Crystal record: Ta2AlW6Ti3 (Imm2)

Ta2AlW6Ti3 was built from TaW2Mo (Imm2) by replacing Mo by Ti, then replacing 33.3% of the Ta by Al in an ordered pattern.

r2SCAN: meta-GGA DFT, gave the structure
HSE06: hybrid DFT, relaxed for itself
PBEsol: plane-wave DFT, relaxed for itself
MACE-MPA-0: machine-learned potential, relaxed for itself

Computing times, on virtual CPUs of a shared AMD EPYC server
Method | k-points | One run
r2SCAN | 7×7×7 | 3.4 min on 1 CPU
PBEsol | 7×7×7 | 2.3 min on 1 CPU
r2SCAN+SOC | 7×7×7 | 2.8 min on 6 CPUs
HSE06 | 7×7×7 | 2.4 min on 12 CPUs
HSEsol | 7×7×7 | 2.2 min on 12 CPUs
MACE-MPA-0 | n/a | under 1 s on 1 CPU
One run is the wall time to compute the 12-atom cell from scratch, at fixed geometry with those k-points, plus any analysis of its bands, orbitals and charges, which differs between methods.

HSE06 tends to make a metal's bands too wide and its moments too large, so a GGA is often nearer to measurement. The density of states is a broadened average over interpolated bands, and can be 20% or more from the value at the Fermi level itself.

{"space_group": "Imm2 (No. 44)", "abc_angstrom": [4.501, 9.627, 9.037], "angles": [90, 90, 90], "sites": [["Ti", "2b", 0, 0.5, 0.2612], ["Ti", "4d", 0, 0.1641, 0.2526], ["Al", "2a", 0, 0, 0.99], ["Ta", "4d", 0, 0.3321, 0.9925], ["W", "4d", 0, 0.3303, 0.5107], ["W", "2a", 0, 0, 0.5068], ["W", "4d", 0, 0.1674, 0.7403], ["W", "2b", 0.5, 0, 0.2389]]}

Property | r2SCAN | HSE06 | PBEsol | MACE-MPA-0
Formation energy (eV/atom) | −0.038 | −0.021 | −0.042 | −0.064
Volume per atom (Å³) | 16.32 | 16.32 | 15.97 | 16.36
Bulk modulus (GPa) | n/a | n/a | 208 | 208
Density of states within 0.4 eV of E_F (states/eV per atom) | 0.89 | 0.69 | 0.93 | n/a
Shear modulus (GPa) | n/a | n/a | 78 | 81
Debye temperature from elasticity (K) | n/a | n/a | 311 | 318

It has no band gap in r2SCAN, and the states at the Fermi level are mainly W d and Ti d. It has none in HSE06 or HSEsol either.

At 0 K, r2SCAN finds no imaginary vibration at the zone centre. Its r2SCAN energy of mixing from TaW2Ti and AlW2Ti in the Imm2 structure is +29 meV/atom.